Cd2HgF6 (P-3m1)

The starting structure is that of CdF2 (Fm-3m), with 1/3 of the Cd replaced by Hg in one ordered arrangement.

We optimised the atoms and lattice with plane-wave PBEsol in Quantum ESPRESSO, keeping the symmetry. We then ran G0W0@PBEsol (VASP) on the result. For comparison we relaxed it with the machine-learned potential SevenNet-l3i5 and rSCAN (VASP).

Computing times, on virtual CPUs of a shared Intel Xeon server
Method | k-points | One run
PBEsol (Quantum ESPRESSO) | 7×7×3 | 2.3 min on 1 CPU
rSCAN (VASP) | 7×7×3 | not given
PBE0@PBE (GPAW) | 4×4×2 | not given
G0W0@PBEsol (VASP) | 3×3×1 | not given
SevenNet-l3i5 | n/a | 1.3 s on 1 CPU
One run is the wall time to compute the 9-atom cell from scratch, at fixed geometry with those k-points, plus any analysis of its bands, orbitals and charges, which differs between methods.

The G0W0@PBEsol gap is rough, as its k-mesh is coarse. Spin-orbit coupling is left out of the properties listed below, though the crystal holds Hg.

Property | PBEsol | G0W0@PBEsol | SevenNet-l3i5 | rSCAN
Band gap (eV) | 1.72 | 3.99 | n/a | 2.52
Formation energy (eV/atom) | −1.909 | n/a | −1.975 | −2.220
Volume per atom (Å³) | 13.45 | n/a | 14.23 | 13.47
Mean static permittivity | 9.5 | n/a | n/a | n/a
Bulk modulus (GPa) | 106 | n/a | 92 | n/a
Harmonic-mean electron mass (m_e) | 0.369 | n/a | n/a | 0.419

In PBEsol the gap is direct; the valence edge is mainly F p and Hg d; the conduction edge is mainly Hg s and Cd s.

At 0 K, PBEsol finds no imaginary vibration at the zone centre.

The crystal is trigonal (P-3m1). Its primitive cell in extended XYZ format, in Å:
9
Lattice="1.9239 -3.3323 0 1.9239 3.3323 0 0 0 9.4439" pbc="T T T"
F 1.924 1.111 8.593
F 0 0 7.014
F 1.924 -1.111 5.499
F 1.924 1.111 3.945
F 0 0 2.43
F 1.924 -1.111 0.851
Cd 1.924 1.111 6.262
Cd 1.924 -1.111 3.182
Hg 0 0 0

Cd has 8 F at 2.32 to 2.35 Å; Hg has 8 F at 2.38 to 2.43 Å.